Relaxed structures: LaCO

In LaCO, one La atom in 8 was replaced by Ti, Y or Gd. All runs used one cell of 24 atoms, in which the atoms and the lattice relaxed.

LaCO (C2/m), relaxed in PBEsol (our DFT code):
{"group": "C2/m", "cell": {"a": 7.014, "b": 3.968, "c": 7.264, "beta": 95.56}, "sites": [["C", "4i", 0.0403, 0.5, 0.4263], ["La", "4i", 0.1843, 0, 0.2083], ["O", "4i", 0.1524, 0, 0.8789]]}

LaCO (C2/m), relaxed in GAM (VASP):
{"group": "C2/m", "cell": {"a": 7.122, "b": 4.041, "c": 7.47, "beta": 94.78}, "sites": [["C", "4i", 0.0351, 0.5, 0.425], ["La", "4i", 0.182, 0, 0.2064], ["O", "4i", 0.1541, 0, 0.8801]]}

LaCO (C2/m), relaxed in LDA (CP2K):
{"group": "C2/m", "cell": {"a": 7.005, "b": 3.942, "c": 7.189, "beta": 95.84}, "sites": [["C", "4i", 0.0436, 0.5, 0.4283], ["La", "4i", 0.1848, 0, 0.2103], ["O", "4i", 0.1513, 0, 0.8775]]}

Ti substituting for La in LaCO (C2/m), 1 in 8, spin-polarized, relaxed in PBEsol (our DFT code):
24
Lattice="0 -7.7544 0 -6.9208 -3.8772 -0.0765 0.584 -3.8772 -6.9624" pbc="T T T"
O -0.344 -11.632 -6.115
O -0.541 -7.754 -6.066
O -4.231 -9.399 -6.035
O -4.231 -6.11 -6.035
Ti -5.345 -7.754 -5.788
La -1.77 -9.683 -5.459
La -1.77 -5.826 -5.459
La -5.245 -11.632 -5.394
C -6.165 -9.056 -4.152
C -6.165 -6.453 -4.152
C -2.763 -11.632 -3.987
C -2.762 -7.754 -3.941
C 0.138 -5.875 -3.218
C 0.138 -1.879 -3.218
C -3.55 -7.754 -2.965
C -3.623 -3.877 -3.046
La -1.127 -3.877 -1.555
La -4.629 -9.708 -1.483
La -1.144 -7.754 -1.549
La -4.629 -5.8 -1.483
O -2.319 -5.801 -0.869
O -2.319 -1.953 -0.869
O -5.792 -7.754 -0.802
O -5.857 -3.877 -0.827

Ti substituting for La in LaCO (C2/m), 1 in 8, spin-polarized, relaxed in r2SCAN (our DFT code):
24
Lattice="0 -7.8151 0 -7.0068 -3.9076 -0.1037 0.565 -3.9076 -7.0627" pbc="T T T"
O -0.36 -11.723 -6.222
O -4.326 -9.426 -6.155
O -0.562 -7.815 -6.154
O -4.326 -6.204 -6.155
Ti -5.452 -7.815 -5.92
La -1.824 -9.762 -5.554
La -1.824 -5.869 -5.554
La -5.329 -11.723 -5.507
C -6.274 -9.162 -4.236
C -6.274 -6.468 -4.236
C -2.796 -11.723 -4.031
C -2.802 -7.815 -3.985
C 0.135 -5.932 -3.26
C 0.135 -1.883 -3.26
C -3.692 -3.908 -3.137
C -3.561 -7.815 -2.999
La -1.164 -7.815 -1.559
La -1.134 -3.908 -1.568
La -4.681 -9.782 -1.511
La -4.681 -5.849 -1.511
O -2.349 -5.827 -0.886
O -5.94 -3.908 -0.87
O -2.349 -1.989 -0.886
O -5.873 -7.815 -0.844

Ti substituting for La in LaCO (C2/m), 1 in 8, spin-polarized, relaxed in B3LYP (our DFT code):
24
Lattice="0 -7.863 0 -7.0731 -3.9315 -0.1485 0.5268 -3.9315 -7.1727" pbc="T T T"
O -0.406 -11.794 -6.344
O -4.431 -9.453 -6.293
O -0.601 -7.863 -6.258
O -4.431 -6.273 -6.293
Ti -5.569 -7.863 -6.079
La -1.885 -9.822 -5.667
La -1.885 -5.904 -5.667
La -5.418 -11.794 -5.647
C -6.392 -9.245 -4.353
C -6.392 -6.481 -4.353
C -2.866 -11.794 -4.123
C -2.826 -7.863 -4.042
C 0.132 -5.961 -3.29
C 0.132 -1.902 -3.29
C -3.737 -3.931 -3.221
C -3.556 -7.863 -3.042
La -1.176 -7.863 -1.582
La -1.135 -3.931 -1.572
La -4.718 -9.838 -1.55
La -4.718 -5.888 -1.55
O -5.929 -7.863 -0.897
O -2.373 -5.845 -0.908
O -6.001 -3.931 -0.927
O -2.373 -2.018 -0.908

Ti substituting for La in LaCO (C2/m), 1 in 8, spin-polarized, relaxed in HSE06 (our DFT code):
24
Lattice="0 -7.7972 0 -6.991 -3.8986 -0.1167 0.5505 -3.8986 -7.0543" pbc="T T T"
O -0.37 -11.696 -6.22
O -4.341 -9.393 -6.157
O -4.341 -6.202 -6.157
O -0.57 -7.797 -6.149
Ti -5.46 -7.797 -5.933
La -1.833 -9.742 -5.56
La -1.833 -5.853 -5.56
La -5.327 -11.696 -5.518
C -6.274 -9.141 -4.246
C -6.274 -6.453 -4.246
C -2.796 -11.696 -4.027
C -2.794 -7.797 -3.98
C 0.135 -5.927 -3.258
C 0.135 -1.87 -3.258
C -3.694 -3.899 -3.147
C -3.543 -7.797 -2.991
La -1.169 -7.797 -1.552
La -1.124 -3.899 -1.557
La -4.667 -9.752 -1.503
La -4.667 -5.842 -1.503
O -5.871 -7.797 -0.862
O -2.341 -5.797 -0.893
O -5.927 -3.899 -0.881
O -2.341 -2 -0.893

Y substituting for La in LaCO (C2/m), 1 in 8, relaxed in PBEsol (our DFT code):
24
Lattice="0 -7.8652 0 -6.9612 -3.9326 0.0066 0.6748 -3.9326 -7.1806" pbc="T T T"
O -3.989 -13.797 -6.28
O -0.414 -11.798 -6.307
O -3.989 -9.799 -6.28
O -0.457 -7.865 -6.277
Y -5.148 -7.865 -5.754
La -1.671 -9.831 -5.663
La -1.671 -5.899 -5.663
La -5.153 -11.798 -5.635
C -2.895 -7.865 -4.173
C -2.808 -11.798 -4.109
C -6.236 -9.6 -4.12
C -6.236 -6.131 -4.12
C -3.492 -7.865 -3.066
C 0.03 -5.953 -3.117
C -3.487 -3.933 -3.053
C 0.03 -1.912 -3.117
La -4.631 -9.835 -1.481
La -1.141 -7.865 -1.492
La -4.631 -5.896 -1.481
La -1.128 -3.933 -1.509
O -2.336 -5.88 -0.861
O -2.336 -1.985 -0.861
O -5.826 -7.865 -0.837
O -5.819 -3.933 -0.832

Y substituting for La in LaCO (C2/m), 1 in 8, relaxed in GAM (VASP):
24
Lattice="0 -8.0122 0 -7.0612 -4.0061 -0.0547 0.6211 -4.0061 -7.3942" pbc="T T T"
O -4.121 -14.054 -6.524
O -0.497 -12.018 -6.518
O -4.121 -9.983 -6.524
O -0.529 -8.012 -6.462
Y -5.304 -8.012 -5.993
La -5.293 -12.018 -5.874
La -1.767 -10.011 -5.864
La -1.767 -6.013 -5.864
C -2.933 -12.018 -4.283
C -6.399 -9.778 -4.317
C -3.036 -8.012 -4.337
C -6.399 -6.247 -4.317
C -3.494 -8.012 -3.16
C 0.045 -6.071 -3.2
C -3.521 -4.006 -3.167
C 0.045 -1.941 -3.2
La -4.69 -10.02 -1.553
La -4.69 -6.005 -1.553
La -1.142 -4.006 -1.552
La -1.146 -8.012 -1.528
O -5.909 -8.012 -0.919
O -2.36 -5.982 -0.894
O -5.891 -4.006 -0.89
O -2.36 -2.031 -0.894

Y substituting for La in LaCO (C2/m), 1 in 8, relaxed in r2SCAN (our DFT code):
24
Lattice="0 -7.9371 0 -7.0273 -3.9686 -0.007 0.6672 -3.9686 -7.2675" pbc="T T T"
O -4.045 -13.925 -6.369
O -0.432 -11.906 -6.391
O -4.045 -9.886 -6.369
O -0.473 -7.937 -6.355
Y -5.215 -7.937 -5.837
La -5.219 -11.906 -5.719
La -1.702 -9.92 -5.741
La -1.702 -5.955 -5.741
C -2.844 -11.906 -4.156
C -6.31 -9.679 -4.175
C -2.936 -7.937 -4.219
C -6.31 -6.195 -4.175
C 0.032 -6.021 -3.168
C 0.032 -1.916 -3.168
C -3.519 -7.937 -3.114
C -3.527 -3.969 -3.111
La -4.675 -9.926 -1.503
La -1.149 -7.937 -1.507
La -4.675 -5.948 -1.503
La -1.138 -3.969 -1.527
O -5.883 -7.937 -0.859
O -2.357 -5.929 -0.872
O -2.357 -2.008 -0.872
O -5.872 -3.969 -0.844

Y substituting for La in LaCO (C2/m), 1 in 8, relaxed in B3LYP (our DFT code):
24
Lattice="0 -8.0094 0 -7.0609 -4.0047 -0.0574 0.6183 -4.0047 -7.3788" pbc="T T T"
O -4.125 -14.055 -6.51
O -0.497 -12.014 -6.505
O -4.125 -9.974 -6.51
O -0.534 -8.009 -6.459
Y -5.308 -8.009 -5.984
La -5.297 -12.014 -5.867
La -1.77 -10.008 -5.856
La -1.77 -6.011 -5.856
C -2.929 -12.014 -4.262
C -6.405 -9.777 -4.301
C -3.02 -8.009 -4.311
C -6.405 -6.242 -4.301
C -3.504 -8.009 -3.167
C 0.044 -6.075 -3.204
C -3.526 -4.005 -3.174
C 0.044 -1.934 -3.204
La -4.69 -10.017 -1.549
La -1.146 -8.009 -1.525
La -4.69 -6.002 -1.549
La -1.141 -4.005 -1.544
O -5.905 -8.009 -0.915
O -2.361 -5.981 -0.894
O -5.892 -4.005 -0.891
O -2.361 -2.028 -0.894

Y substituting for La in LaCO (C2/m), 1 in 8, relaxed in HSE06 (our DFT code):
24
Lattice="0 -7.9233 0 -7.0002 -3.9617 -0.0135 0.6578 -3.9617 -7.2609" pbc="T T T"
O -4.038 -13.9 -6.37
O -0.442 -11.885 -6.389
O -4.038 -9.87 -6.37
O -0.479 -7.923 -6.352
Y -5.205 -7.923 -5.843
La -5.204 -11.885 -5.727
La -1.702 -9.902 -5.743
La -1.702 -5.945 -5.743
C -2.845 -11.885 -4.161
C -6.298 -9.663 -4.18
C -2.929 -7.923 -4.217
C -6.298 -6.183 -4.18
C 0.036 -6.014 -3.161
C 0.036 -1.91 -3.161
C -3.501 -7.923 -3.111
C -3.508 -3.962 -3.108
La -4.657 -9.909 -1.501
La -1.144 -7.923 -1.5
La -4.657 -5.938 -1.501
La -1.134 -3.962 -1.52
O -5.859 -7.923 -0.863
O -2.347 -5.918 -0.872
O -2.347 -2.005 -0.872
O -5.847 -3.962 -0.848

Y substituting for La in LaCO (C2/m), 1 in 8, relaxed in LDA (CP2K):
24
Lattice="0 -7.8112 0 -6.9451 -3.9056 0.0145 0.6815 -3.9056 -7.0981" pbc="T T T"
O -3.975 -13.707 -6.187
O -0.391 -11.717 -6.222
O -3.975 -9.727 -6.187
O -0.445 -7.811 -6.197
Y -5.127 -7.811 -5.673
La -1.661 -9.763 -5.582
La -1.661 -5.859 -5.582
La -5.138 -11.717 -5.542
C -6.2 -9.503 -4.054
C -2.866 -7.811 -4.112
C -6.2 -6.119 -4.054
C -2.773 -11.717 -4.043
C 0.023 -5.924 -3.101
C 0.023 -1.887 -3.101
C -3.503 -7.811 -3.037
C -3.501 -3.906 -3.028
La -4.621 -9.767 -1.471
La -1.138 -7.811 -1.49
La -4.621 -5.856 -1.471
La -1.121 -3.906 -1.509
O -2.335 -5.837 -0.86
O -2.335 -1.974 -0.86
O -5.815 -7.811 -0.824
O -5.809 -3.906 -0.816

Gd substituting for La in LaCO (C2/m), 1 in 8, spin-polarized, relaxed in PBEsol (our DFT code):
24
Lattice="0 -7.8783 0 -6.9749 -3.9391 0.0139 0.6838 -3.9391 -7.1898" pbc="T T T"
O -3.978 -13.811 -6.29
O -0.415 -11.817 -6.313
O -3.978 -9.824 -6.29
O -0.453 -7.878 -6.291
La -1.665 -9.847 -5.671
Gd -5.148 -7.878 -5.74
La -1.665 -5.909 -5.671
La -5.155 -11.817 -5.644
C -2.878 -7.878 -4.163
C -2.807 -11.817 -4.11
C -6.255 -9.674 -4.119
C -6.255 -6.083 -4.119
C -3.498 -7.878 -3.069
C 0.025 -5.95 -3.106
C -3.49 -3.939 -3.056
C 0.025 -1.928 -3.106
La -4.638 -9.849 -1.482
La -1.144 -7.878 -1.493
La -4.638 -5.908 -1.482
La -1.134 -3.939 -1.505
O -2.341 -5.895 -0.861
O -2.341 -1.983 -0.861
O -5.837 -7.878 -0.839
O -5.83 -3.939 -0.833

Gd substituting for La in LaCO (C2/m), 1 in 8, spin-polarized, relaxed in r2SCAN (our DFT code):
24
Lattice="0 -7.9496 0 -7.0431 -3.9748 0.0034 0.6794 -3.9748 -7.2773" pbc="T T T"
O -4.03 -13.935 -6.378
O -0.431 -11.924 -6.397
O -4.03 -9.913 -6.378
O -0.466 -7.95 -6.37
Gd -5.212 -7.95 -5.821
La -5.218 -11.924 -5.727
La -1.693 -9.936 -5.748
La -1.693 -5.964 -5.748
C -2.841 -11.924 -4.154
C -6.327 -9.752 -4.168
C -2.915 -7.95 -4.207
C -6.327 -6.147 -4.168
C 0.024 -6.016 -3.157
C 0.024 -1.933 -3.157
C -3.528 -7.95 -3.118
C -3.53 -3.975 -3.113
La -4.683 -9.939 -1.502
La -1.153 -7.95 -1.507
La -4.683 -5.96 -1.502
La -1.144 -3.975 -1.523
O -5.896 -7.95 -0.857
O -2.364 -5.945 -0.871
O -2.364 -2.005 -0.871
O -5.885 -3.975 -0.845

Gd substituting for La in LaCO (C2/m), 1 in 8, spin-polarized, relaxed in B3LYP (our DFT code):
24
Lattice="0 -8.0236 0 -7.0793 -4.0118 -0.0423 0.6356 -4.0118 -7.389" pbc="T T T"
O -4.104 -14.066 -6.516
O -0.493 -12.035 -6.51
O -4.104 -10.005 -6.516
O -0.522 -8.024 -6.478
Gd -5.298 -8.024 -5.961
La -5.293 -12.035 -5.872
La -1.755 -10.027 -5.863
La -1.755 -6.02 -5.863
C -2.923 -12.035 -4.257
C -6.422 -9.858 -4.288
C -2.989 -8.024 -4.296
C -6.422 -6.189 -4.288
C -3.52 -8.024 -3.173
C 0.036 -6.07 -3.191
C -3.53 -4.012 -3.173
C 0.036 -1.953 -3.191
La -4.7 -10.032 -1.545
La -1.152 -8.024 -1.526
La -4.7 -6.015 -1.545
La -1.148 -4.012 -1.539
O -5.919 -8.024 -0.909
O -2.369 -5.999 -0.892
O -5.908 -4.012 -0.891
O -2.369 -2.024 -0.892

Gd substituting for La in LaCO (C2/m), 1 in 8, spin-polarized, relaxed in HSE06 (our DFT code):
24
Lattice="0 -7.9377 0 -7.0175 -3.9688 -0.0025 0.6708 -3.9688 -7.2739" pbc="T T T"
O -4.021 -13.912 -6.382
O -0.443 -11.907 -6.398
O -4.021 -9.901 -6.382
O -0.472 -7.938 -6.371
La -1.692 -9.921 -5.754
Gd -5.201 -7.938 -5.826
La -1.692 -5.955 -5.754
La -5.203 -11.907 -5.738
C -2.842 -11.907 -4.16
C -6.318 -9.746 -4.175
C -2.908 -7.938 -4.206
C -6.318 -6.129 -4.175
C -3.51 -7.938 -3.116
C 0.028 -6.008 -3.148
C -3.512 -3.969 -3.111
C 0.028 -1.93 -3.148
La -4.665 -9.924 -1.5
La -1.149 -7.938 -1.501
La -4.665 -5.951 -1.5
La -1.141 -3.969 -1.516
O -5.872 -7.938 -0.862
O -2.354 -5.936 -0.872
O -5.862 -3.969 -0.85
O -2.354 -2.002 -0.872
